Relaxed structures: Cu3As

In Cu3As, every Cu atom was replaced by Na, Ag or Au. Each began in the structure of Cu3As, and the atoms and the lattice relaxed within its symmetry.

Cu3As (Pm-3m), relaxed in WC (GPAW):
{"group": "Pm-3m", "cell": {"a": 4.527}, "sites": [["As", "1b", 0.5, 0.5, 0.5], ["Cu", "3c", 0, 0.5, 0.5]]}

Cu3As (Pm-3m), relaxed in r2SCAN+SOC (our DFT code):
{"group": "Pm-3m", "cell": {"a": 4.53}, "sites": [["As", "1b", 0.5, 0.5, 0.5], ["Cu", "3c", 0, 0.5, 0.5]]}

Na3As (Pm-3m), relaxed in PBEsol (VASP):
{"group": "Pm-3m", "cell": {"a": 5.601}, "sites": [["As", "1b", 0.5, 0.5, 0.5], ["Na", "3c", 0, 0.5, 0.5]]}

Na3As (Pm-3m), relaxed in r2SCAN (our DFT code):
{"group": "Pm-3m", "cell": {"a": 5.613}, "sites": [["As", "1b", 0.5, 0.5, 0.5], ["Na", "3c", 0, 0.5, 0.5]]}

Na3As (Pm-3m), relaxed in WC (GPAW):
{"group": "Pm-3m", "cell": {"a": 5.614}, "sites": [["As", "1b", 0.5, 0.5, 0.5], ["Na", "3c", 0, 0.5, 0.5]]}

Na3As (Pm-3m), relaxed in r2SCAN+SOC (our DFT code):
{"group": "Pm-3m", "cell": {"a": 5.613}, "sites": [["As", "1b", 0.5, 0.5, 0.5], ["Na", "3c", 0, 0.5, 0.5]]}

Ag3As (Pm-3m), unstable to distortion according to a learned potential, relaxed in HSE06 (our DFT code):
{"group": "Pm-3m", "cell": {"a": 4.992}, "sites": [["Ag", "3c", 0, 0.5, 0.5], ["As", "1b", 0.5, 0.5, 0.5]]}

Ag3As (Pm-3m), unstable to distortion according to a learned potential, relaxed in PBEsol (VASP):
{"group": "Pm-3m", "cell": {"a": 4.9}, "sites": [["Ag", "3c", 0, 0.5, 0.5], ["As", "1b", 0.5, 0.5, 0.5]]}

Ag3As (Pm-3m), unstable to distortion according to a learned potential, relaxed in r2SCAN (our DFT code):
{"group": "Pm-3m", "cell": {"a": 4.951}, "sites": [["Ag", "3c", 0, 0.5, 0.5], ["As", "1b", 0.5, 0.5, 0.5]]}

Ag3As (Pm-3m), unstable to distortion according to a learned potential, relaxed in WC (GPAW):
{"group": "Pm-3m", "cell": {"a": 4.909}, "sites": [["Ag", "3c", 0, 0.5, 0.5], ["As", "1b", 0.5, 0.5, 0.5]]}

Ag3As (Pm-3m), unstable to distortion according to a learned potential, relaxed in r2SCAN+SOC (our DFT code):
{"group": "Pm-3m", "cell": {"a": 4.949}, "sites": [["Ag", "3c", 0, 0.5, 0.5], ["As", "1b", 0.5, 0.5, 0.5]]}

Au3As (Pm-3m), unstable to distortion according to a learned potential, relaxed in HSE06 (our DFT code):
{"group": "Pm-3m", "cell": {"a": 4.911}, "sites": [["As", "1b", 0.5, 0.5, 0.5], ["Au", "3c", 0, 0.5, 0.5]]}

Au3As (Pm-3m), unstable to distortion according to a learned potential, relaxed in PBEsol (VASP):
{"group": "Pm-3m", "cell": {"a": 4.857}, "sites": [["As", "1b", 0.5, 0.5, 0.5], ["Au", "3c", 0, 0.5, 0.5]]}

Au3As (Pm-3m), unstable to distortion according to a learned potential, relaxed in WC (GPAW):
{"group": "Pm-3m", "cell": {"a": 4.889}, "sites": [["As", "1b", 0.5, 0.5, 0.5], ["Au", "3c", 0, 0.5, 0.5]]}

Au3As (Pm-3m), unstable to distortion according to a learned potential, relaxed in r2SCAN+SOC (our DFT code):
{"group": "Pm-3m", "cell": {"a": 4.878}, "sites": [["As", "1b", 0.5, 0.5, 0.5], ["Au", "3c", 0, 0.5, 0.5]]}
